Relaxed structures: LaVO4

In LaVO4, one V atom in 6 was replaced by Cd, In or Sb. All runs used one cell of 36 atoms, in which the atoms and the lattice relaxed.

LaVO4 (I41/amd), relaxed in vdW-DF3-opt1 (Quantum ESPRESSO):
{"group": "I4_1/amd", "origin": 2, "cell": {"a": 7.437, "c": 6.524}, "sites": [["La", "4a", 0, 0.25, 0.875], ["O", "16h", 0, 0.0718, 0.2076], ["V", "4b", 0, 0.25, 0.375]]}

Cd substituting for V in LaVO4 (I41/amd), 1 in 6, spin-polarized, relaxed in r2SCAN (VASP):
{"group": "I-4m2", "cell": {"a": 7.514, "c": 19.898}, "sites": [["Cd", "2d", 0, 0.5, 0.75], ["La", "2b", 0, 0, 0.5], ["La", "2c", 0, 0.5, 0.25], ["La", "4e", 0, 0, 0.1659], ["La", "4f", 0, 0.5, 0.5778], ["O", "8i", 0, 0.1754, 0.6105], ["O", "8i", 0, 0.1759, 0.2783], ["O", "8i", 0, 0.1767, 0.9457], ["O", "8i", 0, 0.3108, 0.8229], ["O", "8i", 0, 0.3228, 0.4697], ["O", "8i", 0, 0.324, 0.1401], ["V", "2a", 0, 0, 0], ["V", "4e", 0, 0, 0.3342], ["V", "4f", 0, 0.5, 0.0853]]}

Cd substituting for V in LaVO4 (I41/amd), 1 in 6, spin-polarized, relaxed in PBEsol (VASP):
{"group": "I-4m2", "cell": {"a": 7.457, "c": 19.793}, "sites": [["Cd", "2d", 0, 0.5, 0.75], ["La", "2b", 0, 0, 0.5], ["La", "2c", 0, 0.5, 0.25], ["La", "4e", 0, 0, 0.1658], ["La", "4f", 0, 0.5, 0.5788], ["O", "8i", 0, 0.176, 0.6102], ["O", "8i", 0, 0.177, 0.2779], ["O", "8i", 0, 0.1778, 0.9457], ["O", "8i", 0, 0.308, 0.8235], ["O", "8i", 0, 0.3219, 0.4705], ["O", "8i", 0, 0.3235, 0.1402], ["V", "2a", 0, 0, 0], ["V", "4e", 0, 0, 0.3339], ["V", "4f", 0, 0.5, 0.085]]}

In substituting for V in LaVO4 (I41/amd), 1 in 6, spin-polarized, relaxed in r2SCAN (VASP):
{"group": "I-4m2", "cell": {"a": 7.448, "c": 20.097}, "sites": [["In", "2a", 0, 0, 0], ["La", "2b", 0, 0, 0.5], ["La", "2d", 0, 0.5, 0.75], ["La", "4e", 0, 0, 0.1702], ["La", "4f", 0, 0.5, 0.0853], ["O", "8i", 0, 0.1763, 0.3893], ["O", "8i", 0, 0.1787, 0.7199], ["O", "8i", 0, 0.1929, 0.0702], ["O", "8i", 0, 0.3222, 0.5291], ["O", "8i", 0, 0.3223, 0.1963], ["O", "8i", 0, 0.3237, 0.861], ["V", "2c", 0, 0.5, 0.25], ["V", "4e", 0, 0, 0.3347], ["V", "4f", 0, 0.5, 0.5837]]}

In substituting for V in LaVO4 (I41/amd), 1 in 6, spin-polarized, relaxed in PBEsol (VASP):
{"group": "I-4m2", "cell": {"a": 7.412, "c": 19.925}, "sites": [["In", "2a", 0, 0, 0], ["La", "2b", 0, 0, 0.5], ["La", "2d", 0, 0.5, 0.75], ["La", "4e", 0, 0, 0.1703], ["La", "4f", 0, 0.5, 0.0851], ["O", "8i", 0, 0.1767, 0.39], ["O", "8i", 0, 0.1791, 0.7202], ["O", "8i", 0, 0.1938, 0.0708], ["O", "8i", 0, 0.3217, 0.5286], ["O", "8i", 0, 0.3219, 0.1958], ["O", "8i", 0, 0.3233, 0.8603], ["V", "2c", 0, 0.5, 0.25], ["V", "4e", 0, 0, 0.3349], ["V", "4f", 0, 0.5, 0.5838]]}

Sb substituting for V in LaVO4 (I41/amd), 1 in 6, relaxed in r2SCAN (VASP):
{"group": "I-4m2", "cell": {"a": 7.485, "c": 19.849}, "sites": [["La", "2b", 0, 0, 0.5], ["La", "2c", 0, 0.5, 0.25], ["La", "4e", 0, 0, 0.1656], ["La", "4f", 0, 0.5, 0.5788], ["O", "8i", 0, 0.1768, 0.2785], ["O", "8i", 0, 0.1772, 0.6109], ["O", "8i", 0, 0.1776, 0.9455], ["O", "8i", 0, 0.3136, 0.8129], ["O", "8i", 0, 0.3225, 0.4704], ["O", "8i", 0, 0.3235, 0.1397], ["Sb", "2d", 0, 0.5, 0.75], ["V", "2a", 0, 0, 0], ["V", "4e", 0, 0, 0.3339], ["V", "4f", 0, 0.5, 0.0848]]}

Sb substituting for V in LaVO4 (I41/amd), 1 in 6, relaxed in PBEsol (VASP):
{"group": "I-4m2", "cell": {"a": 7.455, "c": 19.688}, "sites": [["La", "2b", 0, 0, 0.5], ["La", "2d", 0, 0.5, 0.75], ["La", "4e", 0, 0, 0.1713], ["La", "4f", 0, 0.5, 0.0844], ["O", "8i", 0, 0.1768, 0.3903], ["O", "8i", 0, 0.1779, 0.7208], ["O", "8i", 0, 0.1874, 0.064], ["O", "8i", 0, 0.3221, 0.195], ["O", "8i", 0, 0.3225, 0.8604], ["O", "8i", 0, 0.3229, 0.528], ["Sb", "2a", 0, 0, 0], ["V", "2c", 0, 0.5, 0.25], ["V", "4e", 0, 0, 0.3349], ["V", "4f", 0, 0.5, 0.5839]]}

Sb substituting for V in LaVO4 (I41/amd), 1 in 6, relaxed in vdW-DF3-opt1 (Quantum ESPRESSO):
{"group": "I-4m2", "cell": {"a": 7.464, "c": 19.779}, "sites": [["La", "2b", 0, 0, 0.5], ["La", "2d", 0, 0.5, 0.75], ["La", "4e", 0, 0, 0.1713], ["La", "4f", 0, 0.5, 0.0844], ["O", "8i", 0, 0.1771, 0.39], ["O", "8i", 0, 0.1782, 0.7206], ["O", "8i", 0, 0.1872, 0.0638], ["O", "8i", 0, 0.3219, 0.1952], ["O", "8i", 0, 0.3222, 0.8607], ["O", "8i", 0, 0.3226, 0.5282], ["Sb", "2a", 0, 0, 0], ["V", "2c", 0, 0.5, 0.25], ["V", "4e", 0, 0, 0.3349], ["V", "4f", 0, 0.5, 0.5839]]}
